Relaxed structures: ThNi2B2C

In ThNi2B2C, one Ni atom in 10 was replaced by Fe, Co or Cu. All runs used one cell of 30 atoms, in which the atoms and the lattice relaxed.

ThNi2B2C (I4/mmm), relaxed in r2SCAN:
{"group": "I4/mmm", "cell": {"a": 3.688, "c": 10.106}, "sites": [["B", "4e", 0, 0, 0.1492], ["C", "2a", 0, 0, 0], ["Ni", "4d", 0, 0.5, 0.25], ["Th", "2b", 0, 0, 0.5]]}

ThNi2B2C (I4/mmm), relaxed in PBEsol:
{"group": "I4/mmm", "cell": {"a": 3.671, "c": 9.981}, "sites": [["B", "4e", 0, 0, 0.1508], ["C", "2a", 0, 0, 0], ["Ni", "4d", 0, 0.5, 0.25], ["Th", "2b", 0, 0, 0.5]]}

ThNi2B2C (I4/mmm), relaxed in r2SCAN+rVV10:
{"group": "I4/mmm", "cell": {"a": 3.681, "c": 10.066}, "sites": [["B", "4e", 0, 0, 0.1497], ["C", "2a", 0, 0, 0], ["Ni", "4d", 0, 0.5, 0.25], ["Th", "2b", 0, 0, 0.5]]}

Fe substituting for Ni in ThNi2B2C (I4/mmm), 1 in 10, relaxed in r2SCAN:
{"group": "I-4", "cell": {"a": 8.225, "c": 10.147}, "sites": [["B", "4e", 0, 0, 0.1487], ["B", "8g", 0.0958, 0.3076, 0.3523], ["B", "8g", 0.1005, 0.2989, 0.6502], ["C", "2a", 0, 0, 0], ["C", "8g", 0.1018, 0.2966, 0.5019], ["Fe", "2c", 0, 0.5, 0.25], ["Ni", "2d", 0, 0.5, 0.75], ["Ni", "8g", 0.0998, 0.7993, 0.2491], ["Ni", "8g", 0.1, 0.8011, 0.75], ["Th", "2b", 0, 0, 0.5], ["Th", "8g", 0.0988, 0.3015, 0.9994]]}

Fe substituting for Ni in ThNi2B2C (I4/mmm), 1 in 10, relaxed in PBEsol:
{"group": "I-4", "cell": {"a": 8.185, "c": 10.036}, "sites": [["B", "4e", 0, 0, 0.1501], ["B", "8g", 0.0964, 0.3062, 0.3511], ["B", "8g", 0.1007, 0.299, 0.6518], ["C", "2a", 0, 0, 0], ["C", "8g", 0.1015, 0.297, 0.5021], ["Fe", "2c", 0, 0.5, 0.25], ["Ni", "2d", 0, 0.5, 0.75], ["Ni", "8g", 0.0998, 0.799, 0.2491], ["Ni", "8g", 0.1001, 0.8012, 0.7498], ["Th", "2b", 0, 0, 0.5], ["Th", "8g", 0.0988, 0.3013, 0.9994]]}

Fe substituting for Ni in ThNi2B2C (I4/mmm), 1 in 10, relaxed in r2SCAN+rVV10:
{"group": "I-4", "cell": {"a": 8.21, "c": 10.112}, "sites": [["B", "4e", 0, 0, 0.1491], ["B", "8g", 0.096, 0.3072, 0.3519], ["B", "8g", 0.1005, 0.2989, 0.6506], ["C", "2a", 0, 0, 0], ["C", "8g", 0.1018, 0.2966, 0.5019], ["Fe", "2c", 0, 0.5, 0.25], ["Ni", "2d", 0, 0.5, 0.75], ["Ni", "8g", 0.0998, 0.7993, 0.2491], ["Ni", "8g", 0.1, 0.8012, 0.75], ["Th", "2b", 0, 0, 0.5], ["Th", "8g", 0.0987, 0.3015, 0.9994]]}

Co substituting for Ni in ThNi2B2C (I4/mmm), 1 in 10, relaxed in r2SCAN:
{"group": "I-4", "cell": {"a": 8.238, "c": 10.104}, "sites": [["B", "4e", 0, 0, 0.1493], ["B", "8g", 0.0975, 0.3044, 0.3504], ["B", "8g", 0.1004, 0.2996, 0.6494], ["C", "2a", 0, 0, 0], ["C", "8g", 0.1009, 0.2983, 0.5002], ["Co", "2c", 0, 0.5, 0.25], ["Ni", "2d", 0, 0.5, 0.75], ["Ni", "8g", 0.0994, 0.8003, 0.75], ["Ni", "8g", 0.0999, 0.7992, 0.2497], ["Th", "2b", 0, 0, 0.5], ["Th", "8g", 0.0992, 0.3009, 0.0004]]}

Co substituting for Ni in ThNi2B2C (I4/mmm), 1 in 10, relaxed in PBEsol:
{"group": "I-4", "cell": {"a": 8.203, "c": 9.978}, "sites": [["B", "4e", 0, 0, 0.1509], ["B", "8g", 0.0978, 0.3037, 0.3488], ["B", "8g", 0.1005, 0.2997, 0.6511], ["C", "2a", 0, 0, 0], ["C", "8g", 0.1008, 0.2985, 0.5003], ["Co", "2c", 0, 0.5, 0.25], ["Ni", "2d", 0, 0.5, 0.75], ["Ni", "8g", 0.0994, 0.8003, 0.7498], ["Ni", "8g", 0.0999, 0.7992, 0.2497], ["Th", "2b", 0, 0, 0.5], ["Th", "8g", 0.0992, 0.3009, 0.0005]]}

Co substituting for Ni in ThNi2B2C (I4/mmm), 1 in 10, relaxed in r2SCAN+rVV10:
{"group": "I-4", "cell": {"a": 8.224, "c": 10.065}, "sites": [["B", "4e", 0, 0, 0.1497], ["B", "8g", 0.0976, 0.3042, 0.3499], ["B", "8g", 0.1004, 0.2997, 0.6498], ["C", "2a", 0, 0, 0], ["C", "8g", 0.101, 0.2982, 0.5002], ["Co", "2c", 0, 0.5, 0.25], ["Ni", "2d", 0, 0.5, 0.75], ["Ni", "8g", 0.0994, 0.8003, 0.75], ["Ni", "8g", 0.1, 0.7993, 0.2497], ["Th", "2b", 0, 0, 0.5], ["Th", "8g", 0.0992, 0.3009, 0.0005]]}

Cu substituting for Ni in ThNi2B2C (I4/mmm), 1 in 10, relaxed in r2SCAN (doubtful):
{"group": "I-4", "cell": {"a": 8.242, "c": 10.176}, "sites": [["B", "4e", 0, 0, 0.1484], ["B", "8g", 0.1001, 0.2985, 0.6515], ["B", "8g", 0.1025, 0.296, 0.3559], ["C", "2a", 0, 0, 0], ["C", "8g", 0.0994, 0.3005, 0.5034], ["Cu", "2c", 0, 0.5, 0.25], ["Ni", "2d", 0, 0.5, 0.75], ["Ni", "8g", 0.0987, 0.8001, 0.2494], ["Ni", "8g", 0.1024, 0.801, 0.7497], ["Th", "2b", 0, 0, 0.5], ["Th", "8g", 0.1003, 0.2992, 0.9973]]}

Cu substituting for Ni in ThNi2B2C (I4/mmm), 1 in 10, relaxed in PBEsol:
{"group": "I-4", "cell": {"a": 8.196, "c": 10.069}, "sites": [["B", "4e", 0, 0, 0.1497], ["B", "8g", 0.0998, 0.299, 0.6523], ["B", "8g", 0.1024, 0.2961, 0.354], ["C", "2a", 0, 0, 0], ["C", "8g", 0.0995, 0.3004, 0.5029], ["Cu", "2c", 0, 0.5, 0.25], ["Ni", "2d", 0, 0.5, 0.75], ["Ni", "8g", 0.099, 0.8001, 0.2496], ["Ni", "8g", 0.1019, 0.8008, 0.75], ["Th", "2b", 0, 0, 0.5], ["Th", "8g", 0.1004, 0.2992, 0.9979]]}

Cu substituting for Ni in ThNi2B2C (I4/mmm), 1 in 10, relaxed in r2SCAN+rVV10:
{"group": "I-4", "cell": {"a": 8.225, "c": 10.143}, "sites": [["B", "4e", 0, 0, 0.1488], ["B", "8g", 0.1001, 0.2984, 0.6521], ["B", "8g", 0.1023, 0.2964, 0.3557], ["C", "2a", 0, 0, 0], ["C", "8g", 0.0994, 0.3005, 0.5036], ["Cu", "2c", 0, 0.5, 0.25], ["Ni", "2d", 0, 0.5, 0.75], ["Ni", "8g", 0.0986, 0.7999, 0.2494], ["Ni", "8g", 0.1025, 0.8011, 0.7497], ["Th", "2b", 0, 0, 0.5], ["Th", "8g", 0.1003, 0.2992, 0.9972]]}
